Relaxed structures from a DFT study of interstitial Ni in Si (Fd-3m)

They can include metastable forms and reference structures, such as a clean host or a free molecule. Learned potentials proposed many of the starting structures, and made any amorphous part.

A periodic cell (NiSi54, charge +2), relaxed in r2SCAN:
55
Lattice="8.1665 -8.1665 0 8.1665 0 8.1665 0 -8.1665 8.1665" pbc="T T T"
Si 7.474 -6.125 2.044
Si 4.761 -3.406 2.045
Si 2.043 -0.694 2.048
Si 8.858 -10.213 3.405
Si 6.121 -7.475 3.402
Si 3.405 -4.763 3.404
Si 7.501 -8.832 4.75
Si 4.755 -6.125 4.771
Si 10.219 -6.111 4.756
Si 2.043 -3.413 4.772
Si 7.47 -3.403 4.764
Si 4.766 -0.7 4.762
Si 8.853 -12.93 6.133
Si 6.14 -10.194 6.087
Si 11.565 -10.21 6.111
Si 3.404 -7.479 6.133
Si 8.859 -7.477 6.109
Si 6.122 -4.767 6.111
Si 7.477 -11.572 7.482
Si 4.76 -8.858 7.482
Si 10.234 -8.825 7.477
Si 2.025 -6.141 7.526
Si 7.51 -6.1 7.474
Si 12.936 -6.126 7.503
Si 4.771 -3.395 7.472
Si 10.21 -3.401 7.501
Si 7.475 -0.691 7.503
Si 6.123 -12.923 8.845
Si 11.58 -12.92 8.796
Si 3.409 -10.211 8.845
Si 8.848 -10.183 8.786
Si 6.149 -7.483 8.783
Si 8.832 -15.67 8.864
Si 14.28 -10.223 8.855
Si 11.568 -7.469 8.851
Si 8.864 -4.766 8.85
Si 10.131 -11.545 10.235
Si 7.487 -8.843 10.214
Si 12.942 -8.821 10.201
Si 4.787 -6.201 10.236
Si 10.209 -6.125 10.229
Si 7.513 -3.395 10.204
Ni 12.238 -12.253 10.906
Si 14.364 -12.957 11.54
Si 11.545 -10.135 11.537
Si 11.559 -15.682 11.578
Si 8.818 -12.941 11.576
Si 6.125 -10.211 11.552
Si 8.844 -7.492 11.566
Si 12.919 -11.583 12.985
Si 10.186 -8.854 12.993
Si 7.483 -6.149 12.991
Si 14.267 -15.676 14.302
Si 11.561 -12.943 14.31
Si 8.824 -10.233 14.305

A periodic cell (NiSi54, charge +4, net moment 4 μB), relaxed in r2SCAN with forces of up to 0.26 eV/Å left:
55
Lattice="8.1665 -8.1665 0 8.1665 0 8.1665 0 -8.1665 8.1665" pbc="T T T"
Si 7.481 -6.126 2.044
Si 4.764 -3.413 2.041
Si 2.005 -0.723 2.015
Si 8.847 -10.208 3.432
Si 6.122 -7.481 3.392
Si 3.407 -4.766 3.393
Si 7.474 -8.835 4.761
Si 4.765 -6.123 4.763
Si 10.207 -6.131 4.779
Si 2.052 -3.414 4.761
Si 7.485 -3.403 4.776
Si 4.761 -0.682 4.78
Si 8.85 -12.911 6.134
Si 6.146 -10.209 6.129
Si 11.554 -10.204 6.133
Si 3.412 -7.477 6.115
Si 8.849 -7.5 6.135
Si 6.12 -4.767 6.116
Si 7.495 -11.561 7.489
Si 10.194 -8.858 7.49
Si 4.756 -8.849 7.475
Si 2.044 -6.132 7.478
Si 7.481 -6.118 7.475
Si 12.923 -6.129 7.483
Si 4.769 -3.401 7.473
Si 10.167 -3.371 7.536
Si 7.519 -0.716 7.539
Si 8.856 -15.629 8.849
Si 6.143 -12.919 8.831
Si 11.563 -12.911 8.828
Si 3.428 -10.206 8.845
Si 8.848 -10.209 8.843
Si 14.268 -10.213 8.849
Si 6.145 -7.499 8.828
Si 11.554 -7.497 8.833
Si 8.838 -4.787 8.851
Si 10.203 -11.564 10.192
Si 7.493 -8.853 10.193
Si 12.928 -8.838 10.207
Si 4.759 -6.13 10.169
Si 10.214 -6.125 10.209
Si 7.51 -3.374 10.19
Si 11.549 -15.674 11.508
Si 8.86 -12.913 11.55
Si 14.309 -12.919 11.526
Si 6.141 -10.197 11.547
Si 11.561 -10.213 11.545
Si 8.843 -7.497 11.548
Si 12.925 -11.566 12.944
Si 10.209 -8.85 12.942
Si 7.494 -6.129 12.946
Ni 12.898 -14.32 13.019
Si 14.344 -15.697 14.331
Si 11.525 -12.876 14.332
Si 8.847 -10.205 14.28

A periodic cell (NiSi54, charge +4), relaxed in r2SCAN:
55
Lattice="8.1665 -8.1665 0 8.1665 0 8.1665 0 -8.1665 8.1665" pbc="T T T"
Si 7.468 -6.132 2.038
Si 4.759 -3.409 2.05
Si 2.035 -0.701 2.036
Si 8.862 -10.205 3.41
Si 6.129 -7.468 3.413
Si 3.405 -4.76 3.401
Si 7.51 -8.824 4.754
Si 4.757 -6.118 4.764
Si 10.212 -6.13 4.778
Si 2.047 -3.41 4.764
Si 7.47 -3.404 4.761
Si 4.765 -0.699 4.762
Si 8.845 -12.911 6.108
Si 6.182 -10.16 6.123
Si 11.562 -10.21 6.105
Si 3.422 -7.482 6.113
Si 8.853 -7.486 6.139
Si 6.127 -4.774 6.105
Si 7.483 -11.59 7.506
Si 4.741 -8.851 7.502
Si 10.243 -8.837 7.49
Si 1.978 -6.172 7.491
Si 7.503 -6.095 7.487
Si 12.939 -6.127 7.509
Si 4.792 -3.381 7.451
Si 10.207 -3.395 7.508
Si 7.482 -0.684 7.473
Si 11.604 -12.924 8.748
Si 8.876 -10.175 8.828
Si 14.29 -10.206 8.833
Si 6.174 -7.469 8.824
Si 8.82 -15.679 8.862
Si 6.117 -12.925 8.852
Si 3.408 -10.218 8.851
Si 11.569 -7.47 8.853
Si 8.864 -4.764 8.853
Si 10.123 -11.622 10.236
Si 7.48 -8.858 10.235
Si 12.975 -8.806 10.191
Si 4.706 -6.213 10.22
Si 10.219 -6.116 10.223
Si 7.523 -3.361 10.187
Ni 12.238 -12.251 10.897
Si 14.37 -12.883 11.54
Si 8.853 -7.476 11.545
Si 11.528 -15.697 11.588
Si 8.807 -12.975 11.593
Si 6.114 -10.219 11.558
Si 11.628 -10.121 11.558
Si 7.456 -6.159 12.95
Si 12.901 -11.584 13.032
Si 10.161 -8.868 12.953
Si 14.259 -15.664 14.29
Si 11.541 -12.956 14.329
Si 8.832 -10.24 14.292

A periodic cell (NiSi54), relaxed in r2SCAN with forces of up to 0.12 eV/Å left:
55
Lattice="8.1665 -8.1665 0 8.1665 0 8.1665 0 -8.1665 8.1665" pbc="T T T"
Si 7.487 -6.12 2.041
Si 4.768 -3.403 2.039
Si 2.022 -0.698 2.022
Si 8.845 -10.21 3.414
Si 6.126 -7.487 3.404
Si 3.403 -4.764 3.404
Si 7.485 -8.845 4.765
Si 4.764 -6.126 4.758
Si 10.226 -6.121 4.758
Si 2.045 -3.405 4.765
Si 7.487 -3.406 4.756
Si 4.767 -0.671 4.752
Si 8.843 -12.933 6.128
Si 6.124 -10.219 6.125
Si 11.574 -10.202 6.126
Si 3.403 -7.488 6.125
Si 8.857 -7.484 6.126
Si 6.126 -4.766 6.125
Si 7.488 -11.571 7.482
Si 4.767 -8.847 7.479
Si 10.212 -8.847 7.48
Si 2.046 -6.123 7.481
Si 7.484 -6.13 7.48
Si 12.925 -6.117 7.473
Si 4.762 -3.408 7.48
Si 10.183 -3.382 7.503
Si 7.488 -0.685 7.493
Si 8.844 -15.644 8.848
Si 6.126 -12.931 8.844
Si 8.85 -10.209 8.844
Si 14.28 -10.207 8.847
Si 11.571 -7.486 8.843
Si 11.572 -12.934 8.857
Si 3.411 -10.208 8.85
Si 6.126 -7.49 8.854
Si 8.844 -4.775 8.852
Si 10.208 -11.57 10.199
Si 7.491 -8.851 10.199
Si 12.925 -8.848 10.208
Si 4.766 -6.13 10.215
Si 10.21 -6.129 10.206
Si 7.498 -3.387 10.189
Si 11.546 -15.68 11.551
Si 8.859 -12.93 11.572
Si 14.316 -12.918 11.554
Si 6.129 -10.202 11.569
Si 11.571 -10.224 11.572
Si 8.845 -7.493 11.57
Ni 12.904 -14.27 12.931
Si 12.929 -11.59 12.928
Si 10.213 -8.852 12.923
Si 7.482 -6.129 12.921
Si 14.304 -15.664 14.317
Si 11.536 -12.902 14.338
Si 8.839 -10.202 14.286

A periodic cell (NiSi54, charge -2), relaxed in r2SCAN with forces of up to 0.19 eV/Å left:
55
Lattice="8.1665 -8.1665 0 8.1665 0 8.1665 0 -8.1665 8.1665" pbc="T T T"
Si 7.489 -6.124 2.024
Si 4.765 -3.402 2.022
Si 2.024 -0.693 2.028
Si 8.845 -10.21 3.427
Si 6.127 -7.488 3.398
Si 3.402 -4.765 3.398
Si 4.765 -6.127 4.744
Si 4.782 -0.672 4.748
Si 7.489 -8.848 4.767
Si 10.233 -6.106 4.757
Si 2.041 -3.403 4.765
Si 7.491 -3.404 4.753
Si 8.839 -12.945 6.126
Si 6.114 -10.218 6.127
Si 11.583 -10.202 6.125
Si 3.403 -7.485 6.129
Si 8.861 -7.472 6.125
Si 6.126 -4.768 6.128
Si 12.927 -6.122 7.432
Si 7.482 -11.575 7.478
Si 4.767 -8.849 7.479
Si 10.219 -8.841 7.475
Si 2.042 -6.122 7.48
Si 7.489 -6.131 7.479
Si 4.761 -3.404 7.479
Si 10.166 -3.36 7.505
Si 7.51 -0.706 7.487
Si 6.111 -12.948 8.837
Si 8.852 -10.209 8.847
Si 11.585 -7.47 8.838
Si 8.847 -15.652 8.852
Si 11.578 -12.941 8.862
Si 3.402 -10.201 8.859
Si 14.288 -10.209 8.852
Si 6.122 -7.483 8.861
Si 8.84 -4.769 8.86
Si 10.208 -11.567 10.203
Si 7.494 -8.854 10.202
Si 12.928 -8.85 10.19
Si 4.764 -6.131 10.217
Si 10.209 -6.128 10.188
Si 7.49 -3.389 10.197
Si 11.55 -15.678 11.568
Si 8.855 -12.938 11.577
Si 14.309 -12.919 11.572
Si 6.126 -10.214 11.574
Si 11.575 -10.213 11.579
Si 8.851 -7.486 11.575
Si 12.91 -11.587 12.929
Si 10.212 -8.851 12.92
Si 7.478 -6.145 12.918
Ni 12.896 -14.267 12.951
Si 14.305 -15.673 14.314
Si 11.531 -12.897 14.345
Si 8.844 -10.203 14.299

A periodic cell (NiSi54, charge -1, net moment 1 μB), relaxed in r2SCAN with forces of up to 0.13 eV/Å left:
55
Lattice="8.1665 -8.1665 0 8.1665 0 8.1665 0 -8.1665 8.1665" pbc="T T T"
Si 7.488 -6.122 2.033
Si 4.767 -3.402 2.031
Si 2.022 -0.697 2.02
Si 8.846 -10.21 3.419
Si 6.126 -7.488 3.402
Si 3.403 -4.764 3.402
Si 7.487 -8.848 4.767
Si 4.765 -6.126 4.753
Si 10.229 -6.118 4.758
Si 2.043 -3.403 4.766
Si 7.489 -3.404 4.755
Si 4.772 -0.669 4.751
Si 8.841 -12.939 6.128
Si 6.118 -10.218 6.128
Si 11.579 -10.202 6.126
Si 3.402 -7.487 6.128
Si 8.857 -7.48 6.127
Si 6.127 -4.766 6.127
Si 7.484 -11.573 7.481
Si 4.768 -8.847 7.481
Si 10.216 -8.844 7.479
Si 2.044 -6.123 7.483
Si 7.485 -6.131 7.481
Si 12.927 -6.121 7.455
Si 4.761 -3.406 7.481
Si 10.178 -3.373 7.497
Si 7.499 -0.695 7.485
Si 8.843 -15.648 8.848
Si 6.118 -12.939 8.842
Si 8.851 -10.21 8.846
Si 14.285 -10.206 8.848
Si 11.578 -7.479 8.843
Si 11.574 -12.936 8.863
Si 3.407 -10.207 8.852
Si 6.124 -7.486 8.862
Si 8.845 -4.772 8.852
Si 10.207 -11.567 10.204
Si 7.493 -8.854 10.202
Si 12.927 -8.85 10.2
Si 4.765 -6.129 10.221
Si 10.209 -6.129 10.198
Si 7.498 -3.386 10.187
Si 11.544 -15.682 11.559
Si 8.857 -12.935 11.577
Si 14.317 -12.913 11.561
Si 6.126 -10.207 11.574
Si 11.574 -10.219 11.578
Si 8.847 -7.489 11.574
Ni 12.899 -14.265 12.924
Si 12.922 -11.59 12.928
Si 10.212 -8.852 12.922
Si 7.479 -6.134 12.919
Si 14.302 -15.664 14.315
Si 11.538 -12.906 14.339
Si 8.842 -10.203 14.293

A periodic cell (NiSi54, charge +1, net moment 1 μB), relaxed in r2SCAN:
55
Lattice="8.1665 -8.1665 0 8.1665 0 8.1665 0 -8.1665 8.1665" pbc="T T T"
Si 7.474 -6.125 2.04
Si 4.762 -3.405 2.042
Si 2.042 -0.694 2.043
Si 8.857 -10.213 3.409
Si 6.121 -7.476 3.407
Si 3.404 -4.764 3.407
Si 7.502 -8.83 4.749
Si 10.225 -6.106 4.746
Si 4.754 -6.126 4.768
Si 2.041 -3.414 4.768
Si 7.472 -3.404 4.76
Si 4.764 -0.697 4.759
Si 8.847 -12.935 6.134
Si 6.147 -10.187 6.106
Si 11.568 -10.211 6.116
Si 3.399 -7.487 6.135
Si 8.864 -7.471 6.109
Si 6.122 -4.765 6.117
Si 7.484 -11.567 7.481
Si 4.766 -8.85 7.481
Si 10.232 -8.824 7.469
Si 2.018 -6.149 7.509
Si 7.51 -6.102 7.468
Si 12.933 -6.124 7.496
Si 4.767 -3.4 7.469
Si 10.211 -3.403 7.495
Si 7.469 -0.697 7.503
Si 6.124 -12.922 8.848
Si 11.568 -12.933 8.799
Si 3.41 -10.21 8.847
Si 8.854 -10.179 8.803
Si 6.153 -7.478 8.802
Si 8.829 -15.673 8.866
Si 14.274 -10.228 8.865
Si 11.57 -7.471 8.854
Si 8.862 -4.764 8.854
Si 10.142 -11.55 10.213
Si 7.489 -8.842 10.204
Si 12.935 -8.826 10.204
Si 4.782 -6.191 10.215
Si 10.207 -6.126 10.223
Si 7.508 -3.401 10.206
Ni 12.24 -12.257 10.902
Si 11.563 -15.677 11.575
Si 14.354 -12.953 11.563
Si 8.823 -12.935 11.572
Si 6.126 -10.208 11.558
Si 11.549 -10.147 11.561
Si 8.844 -7.492 11.576
Si 12.932 -11.57 12.982
Si 10.182 -8.858 12.976
Si 7.479 -6.154 12.975
Si 14.269 -15.676 14.309
Si 11.566 -12.936 14.311
Si 8.824 -10.231 14.311

A periodic cell (NiSi54, charge +3, net moment 1 μB), relaxed in r2SCAN:
55
Lattice="8.1665 -8.1665 0 8.1665 0 8.1665 0 -8.1665 8.1665" pbc="T T T"
Si 7.471 -6.128 2.041
Si 4.76 -3.409 2.046
Si 2.038 -0.698 2.04
Si 8.86 -10.208 3.408
Si 6.127 -7.472 3.409
Si 3.405 -4.761 3.403
Si 7.506 -8.828 4.755
Si 4.756 -6.122 4.768
Si 10.216 -6.121 4.768
Si 2.045 -3.411 4.769
Si 7.469 -3.403 4.761
Si 4.765 -0.699 4.762
Si 8.848 -12.922 6.118
Si 6.163 -10.177 6.11
Si 11.565 -10.21 6.108
Si 3.413 -7.484 6.12
Si 8.855 -7.48 6.125
Si 6.124 -4.77 6.106
Si 7.484 -11.581 7.496
Si 4.751 -8.852 7.494
Si 10.239 -8.831 7.483
Si 2.002 -6.159 7.506
Si 7.506 -6.096 7.481
Si 12.935 -6.126 7.505
Si 4.783 -3.388 7.461
Si 10.207 -3.398 7.507
Si 7.479 -0.688 7.486
Si 6.12 -12.925 8.846
Si 11.59 -12.923 8.768
Si 3.409 -10.214 8.847
Si 8.863 -10.178 8.808
Si 14.285 -10.213 8.843
Si 6.163 -7.476 8.805
Si 8.825 -15.674 8.861
Si 11.569 -7.47 8.852
Si 8.863 -4.765 8.853
Si 10.13 -11.585 10.236
Si 7.485 -8.851 10.225
Si 12.959 -8.814 10.198
Si 4.744 -6.207 10.227
Si 10.215 -6.12 10.226
Si 7.518 -3.376 10.196
Ni 12.241 -12.258 10.898
Si 14.365 -12.917 11.54
Si 11.589 -10.132 11.55
Si 11.541 -15.69 11.582
Si 8.813 -12.959 11.584
Si 6.118 -10.215 11.554
Si 8.848 -7.484 11.555
Si 12.91 -11.579 13.014
Si 10.171 -8.86 12.972
Si 7.469 -6.155 12.97
Si 14.262 -15.67 14.295
Si 11.549 -12.948 14.32
Si 8.828 -10.238 14.297

A periodic cell (NiSi54, charge +3, net moment 3 μB), relaxed in r2SCAN:
55
Lattice="8.1665 -8.1665 0 8.1665 0 8.1665 0 -8.1665 8.1665" pbc="T T T"
Si 7.467 -6.12 2.045
Si 2.038 -0.695 2.047
Si 4.759 -3.397 2.059
Si 8.864 -10.217 3.404
Si 6.126 -7.476 3.402
Si 3.405 -4.771 3.389
Si 7.502 -8.833 4.748
Si 4.755 -6.124 4.77
Si 10.209 -6.117 4.765
Si 2.043 -3.417 4.77
Si 7.47 -3.396 4.77
Si 4.762 -0.688 4.772
Si 8.847 -12.926 6.127
Si 6.165 -10.17 6.125
Si 11.574 -10.22 6.109
Si 3.409 -7.487 6.126
Si 8.856 -7.486 6.119
Si 6.126 -4.77 6.107
Si 7.485 -11.576 7.487
Si 4.755 -8.848 7.488
Si 10.235 -8.834 7.467
Si 2 -6.166 7.491
Si 7.505 -6.1 7.468
Si 12.926 -6.116 7.504
Si 4.791 -3.385 7.455
Si 10.206 -3.398 7.506
Si 7.477 -0.682 7.493
Si 6.122 -12.919 8.845
Si 11.582 -12.92 8.768
Si 3.41 -10.211 8.845
Si 8.859 -10.172 8.814
Si 14.292 -10.217 8.846
Si 6.163 -7.472 8.813
Si 11.572 -7.481 8.842
Si 8.863 -4.772 8.844
Si 8.83 -15.67 8.867
Si 10.127 -11.584 10.229
Si 7.486 -8.847 10.218
Si 12.957 -8.815 10.189
Si 4.751 -6.209 10.231
Si 10.209 -6.128 10.218
Si 7.52 -3.383 10.189
Ni 12.242 -12.258 10.897
Si 14.369 -12.918 11.549
Si 11.581 -10.129 11.547
Si 11.543 -15.688 11.591
Si 8.811 -12.953 11.591
Si 6.124 -10.208 11.562
Si 8.846 -7.487 11.563
Si 12.918 -11.582 13.013
Si 10.171 -8.864 12.965
Si 7.472 -6.161 12.964
Si 14.265 -15.667 14.311
Si 11.541 -12.951 14.326
Si 8.828 -10.234 14.311

A periodic cell (NiSi54, charge +2), relaxed in r2SCAN with forces of up to 0.25 eV/Å left:
55
Lattice="8.1665 -8.1665 0 8.1665 0 8.1665 0 -8.1665 8.1665" pbc="T T T"
Si 7.48 -6.15 2.054
Si 4.734 -3.394 2.111
Si 2.052 -0.716 2.105
Si 8.823 -10.233 3.411
Si 6.122 -7.492 3.397
Si 3.379 -4.787 3.414
Si 7.493 -3.412 4.748
Si 7.492 -8.839 4.767
Si 4.776 -6.121 4.767
Si 10.205 -6.122 4.754
Si 2.027 -3.416 4.783
Si 4.742 -0.698 4.794
Si 8.825 -12.948 6.14
Si 6.126 -10.185 6.115
Si 11.552 -10.225 6.136
Si 3.425 -7.483 6.113
Si 8.849 -7.475 6.111
Si 6.136 -4.761 6.111
Si 7.498 -11.529 7.476
Si 4.77 -8.84 7.494
Si 10.201 -8.837 7.482
Si 2.078 -6.117 7.476
Si 7.487 -6.123 7.478
Si 12.879 -6.092 7.531
Si 4.77 -3.413 7.482
Si 10.216 -3.398 7.48
Si 7.504 -0.732 7.504
Ni 6.949 -14.848 8.006
Si 8.942 -15.694 8.815
Si 11.583 -12.927 8.843
Si 6.107 -12.838 8.83
Si 3.406 -10.211 8.831
Si 8.854 -10.19 8.843
Si 14.284 -10.226 8.841
Si 6.132 -7.479 8.837
Si 8.85 -4.761 8.821
Si 11.549 -7.493 8.852
Si 10.223 -11.555 10.194
Si 7.482 -8.84 10.206
Si 12.942 -8.84 10.198
Si 4.771 -6.129 10.206
Si 10.194 -6.12 10.201
Si 7.489 -3.414 10.194
Si 8.857 -12.929 11.516
Si 14.289 -12.92 11.545
Si 11.58 -10.198 11.549
Si 8.849 -7.486 11.549
Si 11.581 -15.645 11.568
Si 6.135 -10.194 11.573
Si 12.954 -11.545 12.917
Si 10.233 -8.822 12.912
Si 7.493 -6.11 12.902
Si 14.284 -15.627 14.223
Si 11.585 -12.913 14.235
Si 8.873 -10.202 14.224

A periodic cell (NiSi54, charge +1, net moment 1 μB), relaxed in r2SCAN with forces of up to 0.17 eV/Å left:
55
Lattice="8.1665 -8.1665 0 8.1665 0 8.1665 0 -8.1665 8.1665" pbc="T T T"
Si 7.459 -6.122 2.071
Si 4.746 -3.413 2.063
Si 2.047 -0.655 2.087
Si 8.847 -10.186 3.435
Si 6.095 -7.49 3.417
Si 3.38 -4.774 3.415
Si 7.457 -8.844 4.782
Si 4.744 -6.125 4.778
Si 10.157 -6.123 4.789
Si 2.025 -3.411 4.777
Si 7.467 -3.402 4.794
Si 4.739 -0.718 4.777
Si 8.832 -12.932 6.14
Si 6.105 -10.206 6.142
Si 11.543 -10.227 6.146
Si 3.38 -7.487 6.13
Si 8.813 -7.495 6.147
Si 6.103 -4.767 6.141
Si 7.46 -11.58 7.495
Si 10.179 -8.861 7.494
Si 4.746 -8.837 7.491
Si 2.03 -6.122 7.493
Si 7.467 -6.118 7.504
Si 12.93 -6.128 7.517
Si 4.753 -3.405 7.504
Si 10.189 -3.364 7.559
Si 7.505 -0.677 7.562
Si 11.544 -7.494 8.838
Si 8.855 -15.624 8.891
Si 6.108 -12.932 8.866
Si 11.546 -12.929 8.853
Si 3.41 -10.18 8.887
Si 8.819 -10.222 8.854
Si 14.268 -10.207 8.871
Si 6.108 -7.49 8.851
Si 8.83 -4.767 8.87
Si 10.173 -11.586 10.215
Si 7.452 -8.864 10.211
Si 12.9 -8.849 10.224
Si 4.746 -6.125 10.199
Si 10.19 -6.135 10.221
Si 7.5 -3.37 10.23
Si 14.276 -12.914 11.521
Si 11.582 -15.618 11.62
Si 8.813 -12.929 11.59
Si 6.108 -10.227 11.582
Si 11.53 -10.224 11.561
Si 8.809 -7.5 11.558
Si 10.183 -8.848 12.941
Si 12.896 -11.546 12.96
Si 7.485 -6.13 12.953
Ni 13.36 -13.83 13.422
Si 14.305 -15.746 14.307
Si 11.468 -12.909 14.325
Si 8.833 -10.202 14.31

A periodic cell (NiSi54, charge +1, net moment 1 μB), relaxed in r2SCAN with forces of up to 0.16 eV/Å left:
55
Lattice="8.1665 -8.1665 0 8.1665 0 8.1665 0 -8.1665 8.1665" pbc="T T T"
Si 7.5 -6.089 2.037
Si 4.758 -3.382 2.016
Si 2.034 -0.659 2.017
Si 8.838 -10.216 3.341
Si 6.118 -7.469 3.342
Si 3.37 -4.748 3.34
Si 7.55 -8.844 4.749
Si 10.214 -6.104 4.74
Si 4.749 -6.031 4.745
Si 2.033 -3.387 4.746
Si 7.486 -3.37 4.74
Si 4.761 -0.658 4.742
Ni 5.517 -8.048 5.532
Si 8.84 -12.907 6.106
Si 6.124 -10.238 6.09
Si 11.566 -10.188 6.095
Si 3.343 -7.456 6.087
Si 8.871 -7.463 6.109
Si 6.128 -4.715 6.109
Si 7.467 -6.122 7.448
Si 7.495 -11.539 7.499
Si 4.747 -8.832 7.53
Si 10.219 -8.828 7.465
Si 2.047 -6.086 7.493
Si 12.934 -6.104 7.466
Si 4.759 -3.368 7.463
Si 10.185 -3.399 7.452
Si 7.485 -0.653 7.466
Si 8.843 -15.627 8.829
Si 6.12 -12.912 8.834
Si 11.582 -12.897 8.835
Si 3.368 -10.214 8.818
Si 8.854 -10.169 8.836
Si 14.29 -10.185 8.817
Si 6.123 -7.46 8.846
Si 11.57 -7.465 8.819
Si 8.828 -4.759 8.814
Si 10.212 -11.54 10.189
Si 7.478 -8.828 10.196
Si 12.923 -8.832 10.174
Si 4.756 -6.104 10.197
Si 10.186 -6.126 10.172
Si 7.461 -3.402 10.172
Si 11.564 -15.64 11.548
Si 6.112 -10.188 11.549
Si 8.857 -12.897 11.559
Si 14.284 -12.92 11.553
Si 11.571 -10.18 11.551
Si 8.828 -7.466 11.55
Si 12.915 -11.567 12.902
Si 10.183 -8.832 12.898
Si 7.479 -6.104 12.917
Si 14.287 -15.634 14.273
Si 11.564 -12.92 14.274
Si 8.836 -10.184 14.271

A periodic cell (NiSi54), relaxed in r2SCAN with forces of up to 0.15 eV/Å left:
55
Lattice="8.1665 -8.1665 0 8.1665 0 8.1665 0 -8.1665 8.1665" pbc="T T T"
Si 4.719 -3.371 2.024
Si 2.004 -0.654 2.003
Si 7.462 -6.117 2.054
Si 8.827 -10.194 3.376
Si 6.117 -7.496 3.409
Si 3.396 -4.772 3.387
Si 2.05 -3.371 4.712
Si 7.474 -3.408 4.749
Si 4.726 -0.696 4.712
Si 7.477 -8.853 4.759
Si 4.758 -6.124 4.751
Si 10.199 -6.13 4.758
Si 8.916 -12.894 6.105
Si 6.12 -10.213 6.125
Si 11.561 -10.206 6.121
Si 3.405 -7.489 6.121
Si 8.844 -7.498 6.126
Si 6.121 -4.771 6.121
Ni 7.069 -13.866 7.06
Si 7.48 -11.561 7.474
Si 10.202 -8.856 7.488
Si 4.765 -8.845 7.474
Si 2.06 -6.115 7.471
Si 7.482 -6.133 7.476
Si 12.915 -6.145 7.463
Si 4.758 -3.407 7.47
Si 10.197 -3.422 7.472
Si 7.472 -0.716 7.468
Si 8.802 -15.62 8.81
Si 3.368 -10.188 8.82
Si 14.281 -10.225 8.85
Si 6.128 -7.494 8.849
Si 8.843 -4.78 8.848
Si 6.083 -12.923 8.905
Si 11.576 -12.932 8.852
Si 8.848 -10.23 8.855
Si 11.577 -7.501 8.851
Si 10.211 -11.581 10.211
Si 7.495 -8.85 10.204
Si 12.93 -8.862 10.209
Si 4.771 -6.127 10.2
Si 10.202 -6.145 10.202
Si 7.477 -3.419 10.197
Si 11.543 -15.645 11.543
Si 8.842 -12.936 11.573
Si 14.294 -12.942 11.573
Si 6.12 -10.214 11.551
Si 11.575 -10.225 11.579
Si 8.852 -7.501 11.59
Si 12.936 -11.584 12.935
Si 10.214 -8.863 12.933
Si 7.49 -6.124 12.92
Si 14.264 -15.732 14.264
Si 11.563 -12.945 14.289
Si 8.844 -10.228 14.285

A periodic cell (NiSi54), relaxed in r2SCAN with forces of up to 0.26 eV/Å left:
55
Lattice="8.1665 -8.1665 0 8.1665 0 8.1665 0 -8.1665 8.1665" pbc="T T T"
Si 7.466 -6.081 2.007
Si 4.745 -3.354 2.003
Si 1.953 -0.678 2.039
Si 8.815 -10.205 3.418
Si 6.114 -7.45 3.373
Si 3.39 -4.723 3.365
Si 7.468 -8.807 4.743
Si 4.752 -6.08 4.715
Si 10.185 -6.079 4.716
Si 7.467 -3.355 4.72
Si 4.741 -0.635 4.725
Si 2.039 -3.384 4.751
Si 8.861 -12.922 6.124
Si 6.138 -10.202 6.103
Si 11.555 -10.159 6.097
Si 3.398 -7.456 6.065
Si 8.828 -7.436 6.095
Si 6.105 -4.716 6.085
Si 4.767 -8.82 7.389
Si 10.189 -8.8 7.449
Si 7.457 -6.076 7.445
Si 12.908 -6.082 7.449
Si 4.754 -3.351 7.443
Si 10.186 -3.348 7.447
Si 7.463 -0.643 7.445
Si 7.494 -11.554 7.47
Si 2.065 -6.121 7.487
Si 8.812 -15.63 8.832
Si 6.101 -12.892 8.822
Si 11.57 -12.864 8.829
Si 3.381 -10.167 8.825
Si 8.831 -10.158 8.821
Si 14.279 -10.17 8.823
Si 6.106 -7.441 8.821
Si 11.553 -7.446 8.818
Si 8.828 -4.72 8.811
Ni 3.719 -7.797 9.198
Si 10.189 -11.519 10.172
Si 7.46 -8.802 10.169
Si 12.916 -8.807 10.173
Si 10.19 -6.081 10.167
Si 4.777 -6.017 10.195
Si 7.47 -3.369 10.179
Si 11.549 -15.614 11.543
Si 8.827 -12.883 11.533
Si 6.102 -10.161 11.537
Si 11.56 -10.171 11.539
Si 8.83 -7.448 11.53
Si 14.305 -12.883 11.581
Si 12.913 -11.531 12.907
Si 10.188 -8.81 12.88
Si 7.49 -6.1 12.917
Si 14.266 -15.616 14.264
Si 11.542 -12.89 14.263
Si 8.827 -10.162 14.254

A periodic cell (NiSi54, charge -1, net moment 1 μB), relaxed in r2SCAN with forces of up to 0.14 eV/Å left:
55
Lattice="8.1665 -8.1665 0 8.1665 0 8.1665 0 -8.1665 8.1665" pbc="T T T"
Si 7.481 -6.12 2.017
Si 4.742 -3.385 2.032
Si 2.021 -0.667 2.029
Si 8.829 -10.204 3.387
Si 6.042 -7.498 3.375
Si 3.372 -4.754 3.387
Ni 7.911 -6.569 4.336
Si 7.475 -8.853 4.729
Si 4.724 -6.121 4.726
Si 10.206 -6.129 4.742
Si 2.019 -3.394 4.733
Si 7.476 -3.365 4.731
Si 4.753 -0.667 4.736
Si 8.831 -12.922 6.114
Si 6.111 -10.187 6.118
Si 11.581 -10.227 6.095
Si 3.384 -7.478 6.117
Si 6.151 -4.798 6.07
Si 8.85 -7.517 6.194
Si 4.777 -3.421 7.426
Si 7.463 -11.564 7.466
Si 10.238 -8.888 7.462
Si 4.746 -8.836 7.472
Si 2.023 -6.124 7.463
Si 7.477 -6.135 7.47
Si 12.921 -6.11 7.468
Si 10.185 -3.393 7.473
Si 7.48 -0.665 7.462
Si 8.827 -15.637 8.839
Si 11.578 -12.936 8.811
Si 3.381 -10.196 8.845
Si 8.838 -10.212 8.829
Si 14.292 -10.224 8.808
Si 6.111 -7.477 8.842
Si 11.562 -7.484 8.826
Si 8.827 -4.767 8.837
Si 6.109 -12.919 8.859
Si 10.227 -11.565 10.157
Si 12.919 -8.873 10.152
Si 7.482 -8.843 10.177
Si 4.748 -6.125 10.188
Si 10.197 -6.128 10.178
Si 7.477 -3.4 10.183
Si 11.556 -15.644 11.565
Si 8.857 -12.862 11.553
Si 14.272 -12.92 11.556
Si 6.11 -10.186 11.556
Si 11.564 -10.209 11.558
Si 8.833 -7.479 11.555
Si 12.914 -11.563 12.925
Si 10.2 -8.843 12.904
Si 7.471 -6.115 12.904
Si 14.277 -15.641 14.28
Si 11.54 -12.925 14.289
Si 8.835 -10.193 14.283
